Relaxed structures: In3GaN4

Shear strain was applied to In3GaN4 between [010] and [100]. The strain is the decrease of the right angle between them, in hundredths of a radian. Indices refer to the conventional cell of the ordered crystal (Pm). On the hexagonal axes of the simpler crystal in which Ga and In aren't told apart, [010] is of the type <11-20> and [100] is of the type <0001>. Only the atoms relaxed in the strained cells.

In3GaN4 (Pm), relaxed in LDA (CP2K):
{"group": "Pm", "cell": {"a": 5.569, "b": 3.42, "c": 5.957, "beta": 90.09}, "sites": [["Ga", "1a", 0.4976, 0, 0.6651], ["In", "1a", 0.9982, 0, 0.3409], ["In", "1b", 0.4991, 0.5, 0.1653], ["In", "1b", 0.9984, 0.5, 0.8269], ["N", "1a", 0.1495, 0, 0.6687], ["N", "1a", 0.6132, 0, 0.3558], ["N", "1b", 0.1157, 0.5, 0.1645], ["N", "1b", 0.6084, 0.5, 0.8127]]}

In3GaN4 (Pm), +1.2% shear strain between [010] and [100], relaxed in r2SCAN (VASP):
8
Lattice="0.0336 5.5968 -0.0004 -3.4518 -0.0207 0 0.0001 0.0103 6.0095" pbc="T T T"
In -1.686 5.587 1.041
N -1.712 3.395 1.124
N 0.004 0.838 1.993
Ga 0.014 2.789 2.013
N 0.016 3.435 3.87
In -3.412 5.577 3.962
N -1.722 0.639 5.021
In -1.707 2.793 5.013

In3GaN4 (Pm), +1.2% shear strain between [010] and [100], relaxed in PBEsol (VASP):
8
Lattice="0.0335 5.5874 0 -3.4394 -0.0206 0 0.0001 0.0107 5.9911" pbc="T T T"
In -1.68 5.573 1.037
N -1.705 3.389 1.122
N 0.003 0.838 1.985
Ga 0.015 2.783 2.007
N 0.016 3.432 3.858
In -3.4 5.567 3.949
N -1.717 0.642 5.006
In -1.701 2.789 5

In3GaN4 (Pm), +1.2% shear strain between [010] and [100], relaxed in LDA (CP2K):
8
Lattice="0.0333 5.5692 -0.0004 -3.4205 -0.0206 0 0.0001 0.0102 5.9573" pbc="T T T"
In -1.671 5.552 1.031
N -1.696 3.38 1.115
N 0.003 0.836 1.974
Ga 0.015 2.774 1.995
N 0.016 3.422 3.837
In -3.381 5.545 3.926
N -1.707 0.643 4.977
In -1.691 2.778 4.973

In3GaN4 (Pm), +2.4% shear strain between [010] and [100], relaxed in r2SCAN (VASP):
8
Lattice="0.0673 5.5968 -0.0004 -3.4518 -0.0413 0 0.0001 0.0103 6.0095" pbc="T T T"
In -1.646 5.577 1.041
N -1.697 3.384 1.124
N 0.008 0.838 1.993
Ga 0.029 2.789 2.013
N 0.032 3.435 3.87
In -3.372 5.556 3.962
N -1.719 0.629 5.021
In -1.688 2.782 5.013

In3GaN4 (Pm), +2.4% shear strain between [010] and [100], relaxed in PBEsol (VASP):
8
Lattice="0.067 5.5874 0 -3.4394 -0.0413 0 0.0001 0.0107 5.9911" pbc="T T T"
In -1.64 5.563 1.037
N -1.69 3.379 1.122
N 0.007 0.838 1.985
Ga 0.03 2.783 2.007
N 0.032 3.432 3.857
In -3.36 5.546 3.949
N -1.714 0.632 5.006
In -1.682 2.779 5

In3GaN4 (Pm), +2.4% shear strain between [010] and [100], relaxed in LDA (CP2K):
8
Lattice="0.0667 5.5692 -0.0004 -3.4205 -0.0411 0 0.0001 0.0102 5.9573" pbc="T T T"
In -1.631 5.541 1.031
N -1.681 3.37 1.115
N 0.007 0.836 1.974
Ga 0.029 2.774 1.995
N 0.032 3.422 3.837
In -3.342 5.524 3.926
N -1.704 0.632 4.977
In -1.672 2.767 4.973

In3GaN4 (Pm), +3.6% shear strain between [010] and [100], relaxed in r2SCAN (VASP):
8
Lattice="0.1009 5.5968 -0.0004 -3.4518 -0.062 0 0.0002 0.0103 6.0095" pbc="T T T"
In -1.606 5.566 1.041
N -1.683 3.374 1.123
N 0.011 0.838 1.993
Ga 0.044 2.788 2.013
N 0.048 3.436 3.869
In -3.333 5.536 3.962
N -1.716 0.619 5.022
In -1.669 2.772 5.013

In3GaN4 (Pm), +3.6% shear strain between [010] and [100], relaxed in PBEsol (VASP):
8
Lattice="0.1006 5.5874 0 -3.4394 -0.0619 0 0.0002 0.0107 5.9911" pbc="T T T"
In -1.6 5.553 1.037
N -1.676 3.368 1.121
N 0.01 0.838 1.986
Ga 0.045 2.783 2.007
N 0.049 3.432 3.857
In -3.321 5.525 3.949
N -1.711 0.621 5.006
In -1.663 2.768 5

In3GaN4 (Pm), +3.6% shear strain between [010] and [100], relaxed in LDA (CP2K):
8
Lattice="0.1 5.5692 -0.0004 -3.4205 -0.0617 0 0.0002 0.0102 5.9573" pbc="T T T"
In -1.591 5.531 1.031
N -1.667 3.36 1.114
N 0.01 0.836 1.974
Ga 0.044 2.774 1.995
N 0.048 3.422 3.837
In -3.302 5.504 3.926
N -1.701 0.622 4.978
In -1.653 2.757 4.972
